Relaxed structures: Zn2SnGeN4

A uniaxial stress strained Zn2SnGeN4 along [001]. Positive strain is tensile. The atoms and the rest of the lattice relaxed, so that the only stress is the imposed one.

Zn2SnGeN4 (I-4), relaxed in PBEsol:
{"group": "I-4", "cell": {"a": 4.635, "c": 9.171}, "sites": [["Ge", "2c", 0, 0.5, 0.25], ["N", "8g", 0.2308, 0.2621, 0.1327], ["Sn", "2b", 0, 0, 0.5], ["Zn", "2a", 0, 0, 0], ["Zn", "2d", 0, 0.5, 0.75]]}

Zn2SnGeN4 (I-4), -1% uniaxial strain along [001], relaxed in r2SCAN:
{"group": "I-4", "cell": {"a": 4.664, "c": 9.075}, "sites": [["Ge", "2c", 0, 0.5, 0.25], ["N", "8g", 0.2306, 0.2648, 0.1327], ["Sn", "2b", 0, 0, 0.5], ["Zn", "2a", 0, 0, 0], ["Zn", "2d", 0, 0.5, 0.75]]}

Zn2SnGeN4 (I-4), -1% uniaxial strain along [001], relaxed in PBEsol:
{"group": "I-4", "cell": {"a": 4.653, "c": 9.08}, "sites": [["Ge", "2c", 0, 0.5, 0.25], ["N", "8g", 0.2308, 0.2622, 0.1327], ["Sn", "2b", 0, 0, 0.5], ["Zn", "2a", 0, 0, 0], ["Zn", "2d", 0, 0.5, 0.75]]}

Zn2SnGeN4 (I-4), -0.5% uniaxial strain along [001], relaxed in r2SCAN:
{"group": "I-4", "cell": {"a": 4.655, "c": 9.12}, "sites": [["Ge", "2c", 0, 0.5, 0.25], ["N", "8g", 0.2306, 0.2647, 0.1327], ["Sn", "2b", 0, 0, 0.5], ["Zn", "2a", 0, 0, 0], ["Zn", "2d", 0, 0.5, 0.75]]}

Zn2SnGeN4 (I-4), -0.5% uniaxial strain along [001], relaxed in PBEsol:
{"group": "I-4", "cell": {"a": 4.644, "c": 9.125}, "sites": [["Ge", "2c", 0, 0.5, 0.25], ["N", "8g", 0.2308, 0.2621, 0.1327], ["Sn", "2b", 0, 0, 0.5], ["Zn", "2a", 0, 0, 0], ["Zn", "2d", 0, 0.5, 0.75]]}

Zn2SnGeN4 (I-4), +0.5% uniaxial strain along [001], relaxed in r2SCAN:
{"group": "I-4", "cell": {"a": 4.638, "c": 9.212}, "sites": [["Ge", "2c", 0, 0.5, 0.25], ["N", "8g", 0.2307, 0.2647, 0.1327], ["Sn", "2b", 0, 0, 0.5], ["Zn", "2a", 0, 0, 0], ["Zn", "2d", 0, 0.5, 0.75]]}

Zn2SnGeN4 (I-4), +0.5% uniaxial strain along [001], relaxed in PBEsol:
{"group": "I-4", "cell": {"a": 4.626, "c": 9.217}, "sites": [["Ge", "2c", 0, 0.5, 0.25], ["N", "8g", 0.2309, 0.2621, 0.1326], ["Sn", "2b", 0, 0, 0.5], ["Zn", "2a", 0, 0, 0], ["Zn", "2d", 0, 0.5, 0.75]]}

Zn2SnGeN4 (I-4), +1% uniaxial strain along [001], relaxed in r2SCAN:
{"group": "I-4", "cell": {"a": 4.629, "c": 9.258}, "sites": [["Ge", "2c", 0, 0.5, 0.25], ["N", "8g", 0.2307, 0.2647, 0.1327], ["Sn", "2b", 0, 0, 0.5], ["Zn", "2a", 0, 0, 0], ["Zn", "2d", 0, 0.5, 0.75]]}

Zn2SnGeN4 (I-4), +1% uniaxial strain along [001], relaxed in PBEsol:
{"group": "I-4", "cell": {"a": 4.617, "c": 9.263}, "sites": [["Ge", "2c", 0, 0.5, 0.25], ["N", "8g", 0.2309, 0.2621, 0.1326], ["Sn", "2b", 0, 0, 0.5], ["Zn", "2a", 0, 0, 0], ["Zn", "2d", 0, 0.5, 0.75]]}

Zn2SnGeN4 (I-4), +1% uniaxial strain along [001], other dimensions held, relaxed in r2SCAN:
{"group": "I-4", "cell": {"a": 4.647, "c": 9.258}, "sites": [["Ge", "2c", 0, 0.5, 0.25], ["N", "8g", 0.2307, 0.2651, 0.1327], ["Sn", "2b", 0, 0, 0.5], ["Zn", "2a", 0, 0, 0], ["Zn", "2d", 0, 0.5, 0.75]]}

Zn2SnGeN4 (I-4), +1% uniaxial strain along [001], other dimensions held, relaxed in PBEsol:
{"group": "I-4", "cell": {"a": 4.635, "c": 9.263}, "sites": [["Ge", "2c", 0, 0.5, 0.25], ["N", "8g", 0.2309, 0.2625, 0.1326], ["Sn", "2b", 0, 0, 0.5], ["Zn", "2a", 0, 0, 0], ["Zn", "2d", 0, 0.5, 0.75]]}
